Tetragonal LaTi2PdRh from first principles

LaTi2PdRh was built from LaTi2Rh2 (I4/mmm) by replacing 50% of the Rh by Pd in an ordered pattern.

Method
r2SCAN: meta-GGA DFT (our DFT code), gave the structure
HSE06: hybrid DFT (our DFT code), relaxed for itself
PBEsol: plane-wave DFT (our DFT code), relaxed for itself

Computing times, on virtual CPUs of a shared AMD EPYC server
Method | k-points | One run
r2SCAN (our DFT code) | 8×8×8 | 55 s on 1 CPU
r2SCAN (VASP) | 8×8×8 | not given
PBEsol (our DFT code) | 8×8×8 | 36 s on 1 CPU
r2SCAN (our DFT code, second run) | 8×8×8 | 32 s on 1 CPU
MS-B86bl (VASP) | 8×8×8 | not given
HSE06 (our DFT code) | 7×7×7 | 67 s on 4 CPUs
RPA@r2SCAN (VASP) | n/a | not given
One run is the wall time to compute the 5-atom cell from scratch, at fixed geometry with those k-points, plus any analysis of its bands, orbitals and charges, which differs between methods. The RPA's time for a cell covers about twenty starts of its program, on the primitive cell and several k-meshes, which count as one run.

HSE06 tends to make a metal's bands too wide and its moments too large, so a GGA is often nearer to measurement. The density of states is a broadened average over interpolated bands, and can be 20% or more from the value at the Fermi level itself.

Structure
data_LaTi2PdRh
_symmetry_space_group_name_H-M 'I4mm'
_symmetry_Int_Tables_number 107
_cell_length_a 4.375
_cell_length_b 4.375
_cell_length_c 10.631
_cell_angle_alpha 90
_cell_angle_beta 90
_cell_angle_gamma 90
loop_
_atom_site_label
_atom_site_fract_x
_atom_site_fract_y
_atom_site_fract_z
Ti1 0 0.5 0.2467
Pd1 0 0 0.3767
Rh1 0 0 0.6317
La1 0 0 0.9982

Stability
At 0 K, r2SCAN finds no imaginary vibration at the zone centre. The RPA's numerical error is about 5 meV per atom in a crystal with a clear gap and 15 in one without, or at times three times that, so it doesn't resolve smaller differences. In RPA@r2SCAN (VASP), at the r2SCAN geometry, this crystal's formation energy from the elements is −0.510 eV/atom.

Properties
Property | Method and value
Formation energy (eV/atom) | r2SCAN gives −0.593, HSE06 gives −0.656, PBEsol gives −0.536
Volume per atom (Å³) | r2SCAN gives 20.35, HSE06 gives 20.24, PBEsol gives 19.74
Bulk modulus (GPa) | HSE06 gives 111, PBEsol gives 117
Density of states at E_F (states/eV per atom) | r2SCAN gives 0.81, HSE06 gives 0.68, PBEsol gives 0.83
Shear modulus (GPa) | HSE06 gives 34, PBEsol gives 34
Debye temperature from elasticity (K) | HSE06 gives 267, PBEsol gives 266

It has no band gap in r2SCAN. It has none in HSE06 either.